Relaxed structures: MoSeTe

The amount of P in strained MoSeTe was varied, by putting it in place of one Se atom in cells of 24 and 12 atoms. In each cell the atoms and the lattice normal to the strained plane relaxed.

MoSeTe (P-6m2), under -2.4% of biaxial strain in the (0001) plane, relaxed in rev-vdW-DF2 (VASP):
{"group": "P-6m2", "cell": {"a": 3.334, "c": 13.707}, "sites": [["Mo", "1a", 0, 0, 0], ["Mo", "1d", "1/3", "2/3", 0.5], ["Se", "2g", 0, 0, 0.3783], ["Te", "2h", "1/3", "2/3", 0.1383]]}

P substituting for Se in MoSeTe (P-6m2), under -2.4% of biaxial strain in the (0001) plane, 12.5% P, relaxed in rev-vdW-DF2 (VASP):
{"group": "P3m1", "cell": {"a": 6.667, "c": 13.457}, "sites": [["Mo", "1a", 0, 0, 0.4946], ["Mo", "1b", "1/3", "2/3", 0.0033], ["Mo", "3d", 0.004, 0.502, 0.4951], ["Mo", "3d", 0.3347, 0.1673, 0.0038], ["P", "1b", "1/3", "2/3", 0.3832], ["Se", "1b", "1/3", "2/3", 0.621], ["Se", "3d", 0.3314, 0.1657, 0.6186], ["Se", "3d", 0.3343, 0.1672, 0.3725], ["Te", "1a", 0, 0, 0.1438], ["Te", "1a", 0, 0, 0.8629], ["Te", "3d", 0.0017, 0.5008, 0.1451], ["Te", "3d", 0.5001, 0.0002, 0.8621]]}

P substituting for Se in MoSeTe (P-6m2), under -2.4% of biaxial strain in the (0001) plane, 25% P, relaxed in rev-vdW-DF2 (VASP):
12
Lattice="-1.6668 2.887 0 -1.6668 -2.887 0 0 0 26.8587" pbc="T T T"
Mo 0 0 0.183
Te -1.667 -0.962 2.099
P 0 0 5.063
Mo -1.667 -0.962 6.511
Se 0 0 8.216
Te -1.667 -0.962 11.417
Mo 0 0 13.324
Te -1.667 -0.962 15.223
Se 0 0 18.514
Mo -1.667 -0.962 20.181
Se 0 0 21.848
Te -1.667 -0.962 25.142
